Relaxed structures: Y5ScSb6

One point defect at a time was put into Y5ScSb6: Y vacancy (site 1 of 3); Sb interstitial. The perfect cell has 36 atoms. Its lattice was held, and the atoms relaxed.

A neutral Y vacancy (site 1 of 3) in Y5ScSb6 (C2/m), 36-atom cell, relaxed in r2SCAN:
{"group": "C2/m", "cell": {"a": 14.451, "b": 13.057, "c": 12.318, "beta": 115.28}, "sites": [["Sb", "4i", 0.0011, 0, 0.2594], ["Sb", "4i", 0.1638, 0.5, 0.0768], ["Sb", "4i", 0.1678, 0.5, 0.5888], ["Sb", "8j", 0.0041, 0.3368, 0.7522], ["Sb", "8j", 0.1631, 0.1628, 0.5811], ["Sb", "8j", 0.1694, 0.1592, 0.0849], ["Sc", "2c", 0, 0, 0.5], ["Sc", "4i", 0.1695, 0.5, 0.8354], ["Y", "4g", 0, 0.3256, 0], ["Y", "4h", 0, 0.3338, 0.5], ["Y", "4i", 0.1659, 0.5, 0.3322], ["Y", "8j", 0.166, 0.1684, 0.3309], ["Y", "8j", 0.1668, 0.1651, 0.8354]]}

A neutral Y vacancy (site 1 of 3) in Y5ScSb6 (C2/m), 36-atom cell, relaxed in PBEsol:
{"group": "C2/m", "cell": {"a": 14.236, "b": 12.871, "c": 12.142, "beta": 115.33}, "sites": [["Sb", "4i", 0.0007, 0, 0.7442], ["Sb", "4i", 0.1631, 0.5, 0.0766], ["Sb", "4i", 0.1687, 0.5, 0.5894], ["Sb", "8j", 0.0049, 0.3366, 0.7525], ["Sb", "8j", 0.1627, 0.1626, 0.5809], ["Sb", "8j", 0.1663, 0.1554, 0.0828], ["Sc", "2c", 0, 0, 0.5], ["Sc", "4i", 0.1683, 0.5, 0.8347], ["Y", "4g", 0, 0.3254, 0], ["Y", "4h", 0, 0.3345, 0.5], ["Y", "4i", 0.1655, 0.5, 0.3324], ["Y", "8j", 0.1656, 0.1692, 0.3312], ["Y", "8j", 0.1689, 0.1665, 0.8355]]}

A neutral Sb interstitial in Y5ScSb6 (C2/m), 36-atom cell, relaxed in r2SCAN:
37
Lattice="1.2539 -6.5285 7.1161 1.2539 6.5285 7.1161 -10.057 0 7.113" pbc="T T T"
Sb -2.569 0 1.925
Y -1.215 -2.104 3.595
Sc -4.989 0 3.639
Y -1.215 2.104 3.595
Sb -3.759 -2.159 5.325
Sb -3.759 2.159 5.325
Sb 0.235 -4.011 5.448
Sb -7.421 0 5.417
Sb 0.149 0 5.418
Sb 0.235 4.011 5.448
Y -2.528 0 7.081
Y -6.214 -2.225 7.175
Y -6.214 2.225 7.175
Y -9.897 0 7.327
Sb -1.276 -2.299 8.835
Sb -1.276 2.299 8.835
Sb -5.045 0 8.945
Sb -4.936 -4.434 8.972
Sb -4.936 4.434 8.972
Sb -8.659 -2.143 9.054
Sb -8.659 2.143 9.054
Sc -0.268 0 9.92
Y -3.762 -2.202 10.663
Y -3.762 2.202 10.663
Y -7.379 -4.324 10.776
Sc -7.463 0 10.763
Y -7.379 4.324 10.776
Sb -2.666 0 12.382
Sb -6.228 -2.103 12.503
Sb 0.337 0 12.525
Sb -6.228 2.103 12.503
Y -1.258 -2.129 14.222
Y -1.258 2.129 14.222
Y -5.02 0 14.339
Y -8.607 -2.112 14.439
Y -8.607 2.112 14.439
Sb -7.502 0 16.258

A neutral Sb interstitial in Y5ScSb6 (C2/m), 36-atom cell, relaxed in PBEsol:
37
Lattice="1.2311 -6.4354 7.0105 1.2311 6.4354 7.0105 -9.9112 0 7.0139" pbc="T T T"
Sb -2.544 0 1.859
Y -1.208 -2.063 3.526
Y -1.208 2.063 3.526
Sc -4.921 0 3.579
Sb -3.713 -2.122 5.233
Sb -3.713 2.122 5.233
Sb 0.149 0 5.348
Sb 0.239 -3.916 5.383
Sb -7.296 0 5.36
Sb 0.239 3.916 5.383
Y -2.496 0 6.978
Y -6.122 -2.213 7.077
Y -6.122 2.213 7.077
Y -9.74 0 7.231
Sb -1.275 -2.298 8.681
Sb -1.275 2.298 8.681
Sb -4.859 -4.378 8.838
Sb -4.983 0 8.81
Sb -4.859 4.378 8.838
Sb -8.524 -2.118 8.944
Sb -8.524 2.118 8.944
Sc -0.366 0 9.775
Y -3.715 -2.177 10.491
Y -3.715 2.177 10.491
Y -7.253 -4.264 10.639
Sc -7.353 0 10.615
Y -7.253 4.264 10.639
Sb -2.628 0 12.175
Sb -6.14 -2.061 12.327
Sb 0.368 0 12.318
Sb -6.14 2.061 12.327
Y -1.263 -2.097 13.968
Y -1.263 2.097 13.968
Y -4.963 0 14.15
Y -8.468 -2.062 14.275
Y -8.468 2.062 14.275
Sb -7.421 0 16.101
